Relaxed structures: CsRhSe2

In CsRhSe2, every Cs atom was replaced by K or Rb. Each began in the structure of CsRhSe2, and the atoms and the lattice relaxed within its symmetry.

CsRhSe2 (R-3m), relaxed in WC (GPAW):
{"group": "R-3m", "cell": {"a": 3.919, "c": 22.344}, "sites": [["Cs", "3a", 0, 0, 0], ["Rh", "3b", 0, 0, 0.5], ["Se", "6c", 0, 0, 0.2176]]}

CsRhSe2 (R-3m), relaxed in vdW-DF3-opt2 (Quantum ESPRESSO):
{"group": "R-3m", "cell": {"a": 3.929, "c": 22.573}, "sites": [["Cs", "3a", 0, 0, 0], ["Rh", "3b", 0, 0, 0.5], ["Se", "6c", 0, 0, 0.218]]}

CsRhSe2 (R-3m), relaxed in revTPSS (VASP):
{"group": "R-3m", "cell": {"a": 3.917, "c": 22.84}, "sites": [["Cs", "3a", 0, 0, 0], ["Rh", "3b", 0, 0, 0.5], ["Se", "6c", 0, 0, 0.2171]]}

KRhSe2 (R-3m), relaxed in WC (GPAW):
{"group": "R-3m", "cell": {"a": 3.856, "c": 20.866}, "sites": [["K", "3a", 0, 0, 0], ["Rh", "3b", 0, 0, 0.5], ["Se", "6c", 0, 0, 0.2231]]}

KRhSe2 (R-3m), relaxed in vdW-DF3-opt2 (Quantum ESPRESSO):
{"group": "R-3m", "cell": {"a": 3.866, "c": 20.92}, "sites": [["K", "3a", 0, 0, 0], ["Rh", "3b", 0, 0, 0.5], ["Se", "6c", 0, 0, 0.224]]}

KRhSe2 (R-3m), relaxed in revTPSS (VASP):
{"group": "R-3m", "cell": {"a": 3.853, "c": 21.331}, "sites": [["K", "3a", 0, 0, 0], ["Rh", "3b", 0, 0, 0.5], ["Se", "6c", 0, 0, 0.2227]]}

RbRhSe2 (R-3m), relaxed in WC (GPAW):
{"group": "R-3m", "cell": {"a": 3.884, "c": 21.612}, "sites": [["Rb", "3a", 0, 0, 0], ["Rh", "3b", 0, 0, 0.5], ["Se", "6c", 0, 0, 0.2203]]}

RbRhSe2 (R-3m), relaxed in vdW-DF3-opt2 (Quantum ESPRESSO):
{"group": "R-3m", "cell": {"a": 3.895, "c": 21.756}, "sites": [["Rb", "3a", 0, 0, 0], ["Rh", "3b", 0, 0, 0.5], ["Se", "6c", 0, 0, 0.221]]}

RbRhSe2 (R-3m), relaxed in revTPSS (VASP):
{"group": "R-3m", "cell": {"a": 3.881, "c": 22.073}, "sites": [["Rb", "3a", 0, 0, 0], ["Rh", "3b", 0, 0, 0.5], ["Se", "6c", 0, 0, 0.22]]}

RbRhSe2 (R-3m), held on the lattice of CsRhSe2, relaxed in r2SCAN (VASP):
{"group": "R-3m", "cell": {"a": 3.916, "c": 23.13}, "sites": [["Rb", "3a", 0, 0, 0], ["Rh", "3b", 0, 0, 0.5], ["Se", "6c", 0, 0, 0.219]]}

RbRhSe2 (R-3m), held on the lattice of CsRhSe2, relaxed in PBEsol (VASP):
{"group": "R-3m", "cell": {"a": 3.909, "c": 22.33}, "sites": [["Rb", "3a", 0, 0, 0], ["Rh", "3b", 0, 0, 0.5], ["Se", "6c", 0, 0, 0.2183]]}

RbRhSe2 (R-3m), held on the lattice of CsRhSe2, relaxed in WC (GPAW):
{"group": "R-3m", "cell": {"a": 3.919, "c": 22.344}, "sites": [["Rb", "3a", 0, 0, 0], ["Rh", "3b", 0, 0, 0.5], ["Se", "6c", 0, 0, 0.2188]]}

RbRhSe2 (R-3m), held on the lattice of CsRhSe2, relaxed in vdW-DF3-opt2 (Quantum ESPRESSO):
{"group": "R-3m", "cell": {"a": 3.929, "c": 22.573}, "sites": [["Rb", "3a", 0, 0, 0], ["Rh", "3b", 0, 0, 0.5], ["Se", "6c", 0, 0, 0.2194]]}

RbRhSe2 (R-3m), held on the lattice of CsRhSe2, relaxed in revTPSS (VASP):
{"group": "R-3m", "cell": {"a": 3.918, "c": 22.839}, "sites": [["Rb", "3a", 0, 0, 0], ["Rh", "3b", 0, 0, 0.5], ["Se", "6c", 0, 0, 0.2184]]}
